Relaxed structures: GaAlO3

A uniaxial stress strained GaAlO3 along [1-100]. Positive strain is tensile. Indices refer to the conventional cell of the ordered crystal (R3m). The atoms and the rest of the lattice relaxed, so that the only stress is the imposed one.

GaAlO3 (R3m), -1% uniaxial strain along [1-100], relaxed in PBE+D3(BJ) (VASP):
{"group": "Cm", "cell": {"a": 5.175, "b": 3.03, "c": 6.849, "beta": 104.85}, "sites": [["Al", "2a", 0.1912, 0, 0.5684], ["Ga", "2a", 0.1737, 0.5, 0.0226], ["O", "2a", 0.04, 0, 0.1135], ["O", "2a", 0.0787, 0.5, 0.7452], ["O", "2a", 0.3194, 0.5, 0.4593]]}

GaAlO3 (R3m), -2% uniaxial strain along [1-100], relaxed in PBE+D3(BJ) (VASP):
{"group": "Cm", "cell": {"a": 5.123, "b": 3.043, "c": 6.888, "beta": 104.85}, "sites": [["Al", "2a", 0.3074, 0.5, 0.4313], ["Ga", "2a", 0.3272, 0, 0.9791], ["O", "2a", 0.1809, 0, 0.5395], ["O", "2a", 0.424, 0, 0.2545], ["O", "2a", 0.4575, 0.5, 0.8867]]}

GaAlO3 (R3m), -3% uniaxial strain along [1-100], relaxed in PBE+D3(BJ) (VASP):
{"group": "Cm", "cell": {"a": 5.071, "b": 3.057, "c": 6.925, "beta": 104.87}, "sites": [["Al", "2a", 0.3064, 0.5, 0.4311], ["Ga", "2a", 0.3278, 0, 0.9805], ["O", "2a", 0.1817, 0, 0.5385], ["O", "2a", 0.4265, 0, 0.2541], ["O", "2a", 0.4546, 0.5, 0.8868]]}

GaAlO3 (R3m), -3% uniaxial strain along [1-100], other dimensions held, relaxed in PBE+D3(BJ) (VASP):
{"group": "Cm", "cell": {"a": 5.071, "b": 3.018, "c": 6.791, "beta": 104.41}, "sites": [["Al", "2a", 0.1914, 0, 0.567], ["Ga", "2a", 0.1744, 0.5, 0.0232], ["O", "2a", 0.0441, 0, 0.1175], ["O", "2a", 0.075, 0.5, 0.745], ["O", "2a", 0.3181, 0.5, 0.4562]]}
